Relaxed structures: AuSn

The amount of Ag in AuSn was varied, by putting it in place of one Au atom in cells of 48, 32 and 16 atoms. In each cell the atoms and the lattice relaxed.

Ag substituting for Au in AuSn (P63/mmc), 4.17% Ag, relaxed in r2SCAN:
{"group": "R-3", "cell": {"a": 15.061, "c": 16.807}, "sites": [["Ag", "3a", 0, 0, 0], ["Au", "3b", 0, 0, 0.5], ["Au", "6c", 0, 0, 0.1645], ["Au", "6c", 0, 0, 0.3327], ["Au", "9d", 0, 0.5, 0.5], ["Au", "9e", 0, 0.5, 0], ["Au", "18f", 0.0007, 0.5003, 0.6668], ["Au", "18f", 0.001, 0.5011, 0.1665], ["Sn", "18f", 0, 0.1663, 0.2498], ["Sn", "18f", 0.0001, 0.6673, 0.2496], ["Sn", "18f", 0.0002, 0.8322, 0.0857], ["Sn", "18f", 0.0003, 0.1666, 0.5838]]}

Ag substituting for Au in AuSn (P63/mmc), 4.17% Ag, relaxed in PBEsol:
{"group": "R-3", "cell": {"a": 14.987, "c": 16.649}, "sites": [["Ag", "3a", 0, 0, 0], ["Au", "3b", 0, 0, 0.5], ["Au", "6c", 0, 0, 0.1649], ["Au", "6c", 0, 0, 0.3328], ["Au", "9d", 0, 0.5, 0.5], ["Au", "9e", 0, 0.5, 0], ["Au", "18f", 0.0004, 0.5002, 0.6667], ["Au", "18f", 0.0007, 0.5005, 0.1666], ["Sn", "18f", 0, 0.6669, 0.2497], ["Sn", "18f", 0.0001, 0.1664, 0.2498], ["Sn", "18f", 0.0001, 0.8327, 0.0848], ["Sn", "18f", 0.0002, 0.1666, 0.5837]]}

Ag substituting for Au in AuSn (P63/mmc), 4.17% Ag, relaxed in HSE06:
{"group": "R-3", "cell": {"a": 15.068, "c": 16.793}, "sites": [["Ag", "3a", 0, 0, 0], ["Au", "3b", 0, 0, 0.5], ["Au", "6c", 0, 0, 0.1649], ["Au", "6c", 0, 0, 0.3329], ["Au", "9d", 0, 0.5, 0.5], ["Au", "9e", 0, 0.5, 0], ["Au", "18f", 0.0015, 0.5005, 0.6668], ["Au", "18f", 0.0015, 0.5018, 0.1665], ["Sn", "18f", 0.0001, 0.8337, 0.7501], ["Sn", "18f", 0.0002, 0.6677, 0.2495], ["Sn", "18f", 0.0005, 0.8323, 0.0864], ["Sn", "18f", 0.0006, 0.1669, 0.584]]}

Ag substituting for Au in AuSn (P63/mmc), 6.25% Ag, relaxed in r2SCAN:
{"group": "P-3m1", "cell": {"a": 8.717, "c": 11.187}, "sites": [["Ag", "1a", 0, 0, 0], ["Au", "1b", 0, 0, 0.5], ["Au", "2c", 0, 0, 0.2471], ["Au", "3e", 0, 0.5, 0], ["Au", "3f", 0, 0.5, 0.5], ["Au", "6i", 0.0008, 0.5004, 0.2505], ["Sn", "2d", "1/3", "2/3", 0.3747], ["Sn", "2d", "1/3", "2/3", 0.8746], ["Sn", "6i", 0.1661, 0.3321, 0.625], ["Sn", "6i", 0.1678, 0.3356, 0.1269]]}

Ag substituting for Au in AuSn (P63/mmc), 6.25% Ag, relaxed in PBEsol:
{"group": "P-3m1", "cell": {"a": 8.672, "c": 11.087}, "sites": [["Ag", "1a", 0, 0, 0], ["Au", "1b", 0, 0, 0.5], ["Au", "2c", 0, 0, 0.2475], ["Au", "3e", 0, 0.5, 0], ["Au", "3f", 0, 0.5, 0.5], ["Au", "6i", 0.0008, 0.5004, 0.2503], ["Sn", "2d", "1/3", "2/3", 0.375], ["Sn", "2d", "1/3", "2/3", 0.8747], ["Sn", "6i", 0.1662, 0.3323, 0.6249], ["Sn", "6i", 0.1673, 0.3346, 0.1261]]}

Ag substituting for Au in AuSn (P63/mmc), 6.25% Ag, relaxed in HSE06:
{"group": "P-3m1", "cell": {"a": 8.726, "c": 11.165}, "sites": [["Ag", "1a", 0, 0, 0], ["Au", "1b", 0, 0, 0.5], ["Au", "2c", 0, 0, 0.2476], ["Au", "3e", 0, 0.5, 0], ["Au", "3f", 0, 0.5, 0.5], ["Au", "6i", 0.0002, 0.5001, 0.2505], ["Sn", "2d", "1/3", "2/3", 0.3742], ["Sn", "2d", "1/3", "2/3", 0.8749], ["Sn", "6i", 0.1661, 0.3322, 0.625], ["Sn", "6i", 0.1678, 0.3357, 0.1272]]}

Ag substituting for Au in AuSn (P63/mmc), 12.5% Ag, relaxed in r2SCAN:
{"group": "C2/m", "cell": {"a": 11.209, "b": 8.743, "c": 9.376, "beta": 126.7}, "sites": [["Ag", "2a", 0, 0, 0], ["Au", "2b", 0, 0.5, 0], ["Au", "4f", 0.25, 0.25, 0.5], ["Au", "4h", 0, 0.2488, 0.5], ["Au", "4i", 0.2459, 0, 0.9992], ["Sn", "4i", 0.0408, 0, 0.337], ["Sn", "4i", 0.041, 0.5, 0.3335], ["Sn", "8j", 0.2103, 0.2529, 0.1658]]}

Ag substituting for Au in AuSn (P63/mmc), 12.5% Ag, relaxed in PBEsol:
{"group": "C2/m", "cell": {"a": 11.095, "b": 8.696, "c": 9.31, "beta": 126.56}, "sites": [["Ag", "2a", 0, 0, 0], ["Au", "2b", 0, 0.5, 0], ["Au", "4f", 0.25, 0.25, 0.5], ["Au", "4h", 0, 0.2486, 0.5], ["Au", "4i", 0.2466, 0, 0.9991], ["Sn", "4i", 0.0411, 0.5, 0.3336], ["Sn", "4i", 0.0415, 0, 0.3359], ["Sn", "8j", 0.2093, 0.2519, 0.1656]]}

Ag substituting for Au in AuSn (P63/mmc), 12.5% Ag, relaxed in HSE06:
{"group": "C2/m", "cell": {"a": 11.182, "b": 8.761, "c": 9.375, "beta": 126.6}, "sites": [["Ag", "2a", 0, 0, 0], ["Au", "2b", 0, 0.5, 0], ["Au", "4f", 0.25, 0.25, 0.5], ["Au", "4h", 0, 0.2504, 0.5], ["Au", "4i", 0.2469, 0, 0.0002], ["Sn", "4i", 0.2026, 0.5, 0.6626], ["Sn", "4i", 0.2077, 0, 0.6662], ["Sn", "8j", 0.045, 0.253, 0.8344]]}
